Relaxed structures: NaTbO2

In NaTbO2, every Tb atom was replaced by Y, La, Er or Lu. Each began in the structure of NaTbO2, and the atoms and the lattice relaxed within its symmetry.

NaTbO2 (I41/amd), spin-polarized, relaxed in PBEsol (VASP):
{"group": "I4_1/amd", "origin": 2, "cell": {"a": 4.609, "c": 10.269}, "sites": [["Na", "4a", 0, 0.25, 0.875], ["O", "8e", 0, 0.25, 0.1527], ["Tb", "4b", 0, 0.25, 0.375]]}

NaTbO2 (I41/amd), spin-polarized, relaxed in r2SCAN (VASP):
{"group": "I4_1/amd", "origin": 2, "cell": {"a": 4.627, "c": 10.27}, "sites": [["Na", "4b", 0, 0.25, 0.375], ["O", "8e", 0, 0.25, 0.0988], ["Tb", "4a", 0, 0.25, 0.875]]}

NaYO2 (I41/amd), relaxed in PBEsol (VASP):
{"group": "I4_1/amd", "origin": 2, "cell": {"a": 4.577, "c": 10.213}, "sites": [["Na", "4b", 0, 0.25, 0.375], ["O", "8e", 0, 0.25, 0.0968], ["Y", "4a", 0, 0.25, 0.875]]}

NaLaO2 (I41/amd), relaxed in PBEsol (VASP):
{"group": "I4_1/amd", "origin": 2, "cell": {"a": 4.768, "c": 11.358}, "sites": [["La", "4b", 0, 0.25, 0.375], ["Na", "4a", 0, 0.25, 0.875], ["O", "8e", 0, 0.25, 0.1601]]}

NaLaO2 (I41/amd), relaxed in r2SCAN (VASP):
{"group": "I4_1/amd", "origin": 2, "cell": {"a": 4.798, "c": 11.372}, "sites": [["La", "4a", 0, 0.25, 0.875], ["Na", "4b", 0, 0.25, 0.375], ["O", "8e", 0, 0.25, 0.0917]]}

NaErO2 (I41/amd), spin-polarized, relaxed in r2SCAN (VASP):
{"group": "I4_1/amd", "origin": 2, "cell": {"a": 4.565, "c": 10.152}, "sites": [["Er", "4b", 0, 0.25, 0.375], ["Na", "4a", 0, 0.25, 0.875], ["O", "8e", 0, 0.25, 0.1509]]}

NaLuO2 (I41/amd), relaxed in PBEsol (VASP):
{"group": "I4_1/amd", "origin": 2, "cell": {"a": 4.517, "c": 9.95}, "sites": [["Lu", "4b", 0, 0.25, 0.375], ["Na", "4a", 0, 0.25, 0.875], ["O", "8e", 0, 0.25, 0.1517]]}

NaLuO2 (I41/amd), held on the lattice of NaTbO2, relaxed in PBEsol (VASP):
{"group": "I4_1/amd", "origin": 2, "cell": {"a": 4.609, "c": 10.269}, "sites": [["Lu", "4b", 0, 0.25, 0.375], ["Na", "4a", 0, 0.25, 0.875], ["O", "8e", 0, 0.25, 0.1565]]}

NaLuO2 (I41/amd), held on the lattice of NaTbO2, relaxed in r2SCAN (VASP):
{"group": "I4_1/amd", "origin": 2, "cell": {"a": 4.627, "c": 10.271}, "sites": [["Lu", "4a", 0, 0.25, 0.875], ["Na", "4b", 0, 0.25, 0.375], ["O", "8e", 0, 0.25, 0.0946]]}
